Relaxed structures: Mn2Fe2Co3

Films of Mn2Fe2Co3 with (100) faces were cut to different thicknesses. Each has the bulk's composition, and bare surfaces. Indices refer to the conventional cell of the ordered crystal (Imm2). The in-plane lattice was held at the bulk's, and all atoms relaxed.

The (100) surface of Mn2Fe2Co3 (Imm2), 3.6 Å film, spin-polarized, relaxed in PBEsol (doubtful):
21
Lattice="3.4632 0 0 0 17.0386 0 0 0 15.4319" pbc="T T F"
Mn 1.732 8.458 6.333
Mn 1.732 11.046 6.362
Fe 1.732 15.797 6.531
Fe 1.732 1.249 6.569
Co 1.732 3.667 6.568
Co 1.732 6.032 6.602
Co 1.732 13.444 6.605
Mn 0 0.018 7.716
Mn 0 2.44 7.716
Co 0 4.792 7.716
Fe 0 7.266 7.716
Fe 0 9.693 7.716
Co 0 12.157 7.716
Co 0 14.634 7.716
Co 1.732 6.032 8.83
Co 1.732 13.444 8.827
Fe 1.732 1.249 8.863
Co 1.732 3.667 8.864
Fe 1.732 15.797 8.9
Mn 1.732 8.458 9.099
Mn 1.732 11.046 9.07

The (100) surface of Mn2Fe2Co3 (Imm2), 6.1 Å film, spin-polarized, relaxed in PBEsol (doubtful):
35
Lattice="3.4632 0 0 0 17.0386 0 0 0 17.8638" pbc="T T F"
Mn 1.732 8.465 6.393
Mn 1.732 11.029 6.424
Fe 1.732 1.301 6.55
Fe 1.732 15.817 6.513
Co 1.732 3.658 6.584
Co 1.732 6.022 6.571
Co 1.732 13.451 6.585
Mn 0 0.05 7.75
Mn 0 2.395 7.734
Co 0 4.841 7.668
Fe 0 7.254 7.724
Fe 0 9.719 7.72
Co 0 12.183 7.725
Co 0 14.6 7.663
Fe 1.732 1.214 8.932
Co 1.732 3.671 8.932
Co 1.732 6.087 8.932
Mn 1.732 8.562 8.932
Mn 1.732 10.872 8.932
Co 1.732 13.341 8.932
Fe 1.732 15.824 8.932
Mn 0 0.05 10.114
Mn 0 2.395 10.13
Fe 0 7.254 10.14
Fe 0 9.719 10.144
Co 0 12.183 10.139
Co 0 4.841 10.195
Co 0 14.6 10.201
Fe 1.732 1.301 11.314
Co 1.732 3.658 11.28
Co 1.732 6.022 11.293
Co 1.732 13.451 11.279
Mn 1.732 11.029 11.44
Fe 1.732 15.817 11.351
Mn 1.732 8.465 11.471
